Computed properties of Mg6ZnSn (P4/mmm)

This crystal was derived from Mg6HgSn (P4/mmm; itself made from Mg3Hg by substitution) by replacing Hg by Zn.

Method
The geometry is from PBE (VASP, 450 eV cutoff) under symmetry constraints. Values from the machine-learned potential SevenNet-0 follow a separate relaxation.

Computing times, on virtual CPUs of a shared server
Method | k-points | One run
PBE (VASP) | 8×8×4 | 97 s on 1 CPU
SevenNet-0 | n/a | under 1 s on 1 CPU
One run is the wall time to compute the 8-atom cell from scratch, at fixed geometry with those k-points, plus any analysis of its bands, orbitals and charges, which differs between methods.

The density of states is a broadened average over interpolated bands, and can be 20% or more from the value at the Fermi level itself. The k-mesh alone can make changes of about 3% in the density of states, so its trend here is hardly resolved.

Structure
The crystal is tetragonal (P4/mmm). Its primitive cell in extended XYZ format, in Å:
8
Lattice="4.4219 0 0 0 4.4219 0 0 0 8.8279" pbc="T T T"
Mg 2.211 0 2.3
Mg 0 2.211 2.3
Mg 2.211 2.211 0
Mg 2.211 0 6.528
Mg 0 2.211 6.528
Mg 2.211 2.211 4.414
Sn 0 0 0
Zn 0 0 4.414

Properties
Formation energy (eV/atom): PBE gives −0.076, SevenNet-0 gives −0.071
Volume per atom (Å³): PBE gives 21.58, SevenNet-0 gives 21.62
Bulk modulus (GPa): SevenNet-0 gives 40
Density of states at E_F (states/eV per atom): PBE gives 0.42

It has no band gap in PBE, and the states at the Fermi level are mainly Sn p, Mg s and Mg p.

Stability
At 0 K, SevenNet-0 finds no imaginary vibration in a supercell of 32 atoms.